Relaxed structures: Cd5ZnS2Te4

In Cd5ZnS2Te4, every Cd atom was replaced by Mg or Hg. Each began in the structure of Cd5ZnS2Te4, and the atoms and the lattice relaxed within its symmetry.

Cd5ZnS2Te4 (P3m1), relaxed in PBEsol (VASP):
{"group": "P3m1", "cell": {"a": 4.38, "c": 21.541}, "sites": [["Cd", "1a", 0, 0, 0.5116], ["Cd", "1b", "1/3", "2/3", 0.1492], ["Cd", "1b", "1/3", "2/3", 0.6598], ["Cd", "1c", "2/3", "1/3", 0.3308], ["Cd", "1c", "2/3", "1/3", 0.8417], ["S", "1a", 0, 0, 0.1177], ["S", "1a", 0, 0, 0.6284], ["Te", "1b", "1/3", "2/3", 0.2794], ["Te", "1b", "1/3", "2/3", 0.7901], ["Te", "1c", "2/3", "1/3", 0.46], ["Te", "1c", "2/3", "1/3", 0.9712], ["Zn", "1a", 0, 0, 0.0101]]}

Cd5ZnS2Te4 (P3m1), relaxed in SOGGA (VASP):
{"group": "P3m1", "cell": {"a": 4.362, "c": 21.464}, "sites": [["Cd", "1a", 0, 0, 0.5118], ["Cd", "1b", "1/3", "2/3", 0.1488], ["Cd", "1b", "1/3", "2/3", 0.6597], ["Cd", "1c", "2/3", "1/3", 0.3308], ["Cd", "1c", "2/3", "1/3", 0.8419], ["S", "1a", 0, 0, 0.1178], ["S", "1a", 0, 0, 0.6286], ["Te", "1b", "1/3", "2/3", 0.2791], ["Te", "1b", "1/3", "2/3", 0.79], ["Te", "1c", "2/3", "1/3", 0.4599], ["Te", "1c", "2/3", "1/3", 0.9713], ["Zn", "1a", 0, 0, 0.0102]]}

Cd5ZnS2Te4 (P3m1), relaxed in HSE06 (VASP):
{"group": "P3m1", "cell": {"a": 4.424, "c": 21.787}, "sites": [["Cd", "1a", 0, 0, 0.5112], ["Cd", "1b", "1/3", "2/3", 0.1497], ["Cd", "1b", "1/3", "2/3", 0.6601], ["Cd", "1c", "2/3", "1/3", 0.3309], ["Cd", "1c", "2/3", "1/3", 0.8413], ["S", "1a", 0, 0, 0.1178], ["S", "1a", 0, 0, 0.6279], ["Te", "1b", "1/3", "2/3", 0.2799], ["Te", "1b", "1/3", "2/3", 0.7901], ["Te", "1c", "2/3", "1/3", 0.4601], ["Te", "1c", "2/3", "1/3", 0.9707], ["Zn", "1a", 0, 0, 0.0102]]}

Cd5ZnS2Te4 (P3m1), relaxed in r2SCANh (VASP):
{"group": "P3m1", "cell": {"a": 4.411, "c": 21.716}, "sites": [["Cd", "1a", 0, 0, 0.5117], ["Cd", "1b", "1/3", "2/3", 0.1491], ["Cd", "1b", "1/3", "2/3", 0.6602], ["Cd", "1c", "2/3", "1/3", 0.3309], ["Cd", "1c", "2/3", "1/3", 0.8417], ["S", "1a", 0, 0, 0.1172], ["S", "1a", 0, 0, 0.6285], ["Te", "1b", "1/3", "2/3", 0.2795], ["Te", "1b", "1/3", "2/3", 0.7903], ["Te", "1c", "2/3", "1/3", 0.4602], ["Te", "1c", "2/3", "1/3", 0.9711], ["Zn", "1a", 0, 0, 0.0097]]}

Mg5ZnS2Te4 (P3m1), relaxed in SOGGA (VASP):
{"group": "P3m1", "cell": {"a": 4.297, "c": 21.299}, "sites": [["Mg", "1a", 0, 0, 0.5141], ["Mg", "1b", "1/3", "2/3", 0.1482], ["Mg", "1b", "1/3", "2/3", 0.6569], ["Mg", "1c", "2/3", "1/3", 0.3311], ["Mg", "1c", "2/3", "1/3", 0.8395], ["S", "1a", 0, 0, 0.1213], ["S", "1a", 0, 0, 0.6285], ["Te", "1b", "1/3", "2/3", 0.2788], ["Te", "1b", "1/3", "2/3", 0.7873], ["Te", "1c", "2/3", "1/3", 0.4614], ["Te", "1c", "2/3", "1/3", 0.9703], ["Zn", "1a", 0, 0, 0.0125]]}

Hg5ZnS2Te4 (P3m1), relaxed in SOGGA (VASP):
{"group": "P3m1", "cell": {"a": 4.386, "c": 21.514}, "sites": [["Hg", "1a", 0, 0, 0.5113], ["Hg", "1b", "1/3", "2/3", 0.1488], ["Hg", "1b", "1/3", "2/3", 0.6609], ["Hg", "1c", "2/3", "1/3", 0.3309], ["Hg", "1c", "2/3", "1/3", 0.843], ["S", "1a", 0, 0, 0.1165], ["S", "1a", 0, 0, 0.6281], ["Te", "1b", "1/3", "2/3", 0.279], ["Te", "1b", "1/3", "2/3", 0.791], ["Te", "1c", "2/3", "1/3", 0.4592], ["Te", "1c", "2/3", "1/3", 0.9717], ["Zn", "1a", 0, 0, 0.0094]]}

Hg5ZnS2Te4 (P3m1), held on the lattice of Cd5ZnS2Te4, relaxed in PBEsol (VASP):
{"group": "P3m1", "cell": {"a": 4.38, "c": 21.541}, "sites": [["Hg", "1a", 0, 0, 0.5115], ["Hg", "1b", "1/3", "2/3", 0.1489], ["Hg", "1b", "1/3", "2/3", 0.6611], ["Hg", "1c", "2/3", "1/3", 0.331], ["Hg", "1c", "2/3", "1/3", 0.8432], ["S", "1a", 0, 0, 0.1163], ["S", "1a", 0, 0, 0.6281], ["Te", "1b", "1/3", "2/3", 0.2789], ["Te", "1b", "1/3", "2/3", 0.7909], ["Te", "1c", "2/3", "1/3", 0.4591], ["Te", "1c", "2/3", "1/3", 0.9717], ["Zn", "1a", 0, 0, 0.0093]]}

Hg5ZnS2Te4 (P3m1), held on the lattice of Cd5ZnS2Te4, relaxed in SOGGA (VASP):
{"group": "P3m1", "cell": {"a": 4.362, "c": 21.463}, "sites": [["Hg", "1a", 0, 0, 0.5116], ["Hg", "1b", "1/3", "2/3", 0.1486], ["Hg", "1b", "1/3", "2/3", 0.6609], ["Hg", "1c", "2/3", "1/3", 0.331], ["Hg", "1c", "2/3", "1/3", 0.8433], ["S", "1a", 0, 0, 0.1165], ["S", "1a", 0, 0, 0.6282], ["Te", "1b", "1/3", "2/3", 0.2787], ["Te", "1b", "1/3", "2/3", 0.7908], ["Te", "1c", "2/3", "1/3", 0.4591], ["Te", "1c", "2/3", "1/3", 0.9718], ["Zn", "1a", 0, 0, 0.0094]]}

Hg5ZnS2Te4 (P3m1), held on the lattice of Cd5ZnS2Te4, relaxed in HSE06 (VASP):
{"group": "P3m1", "cell": {"a": 4.424, "c": 21.788}, "sites": [["Hg", "1a", 0, 0, 0.511], ["Hg", "1b", "1/3", "2/3", 0.1499], ["Hg", "1b", "1/3", "2/3", 0.6614], ["Hg", "1c", "2/3", "1/3", 0.3311], ["Hg", "1c", "2/3", "1/3", 0.8425], ["S", "1a", 0, 0, 0.1169], ["S", "1a", 0, 0, 0.6273], ["Te", "1b", "1/3", "2/3", 0.2797], ["Te", "1b", "1/3", "2/3", 0.7907], ["Te", "1c", "2/3", "1/3", 0.4592], ["Te", "1c", "2/3", "1/3", 0.9708], ["Zn", "1a", 0, 0, 0.0097]]}
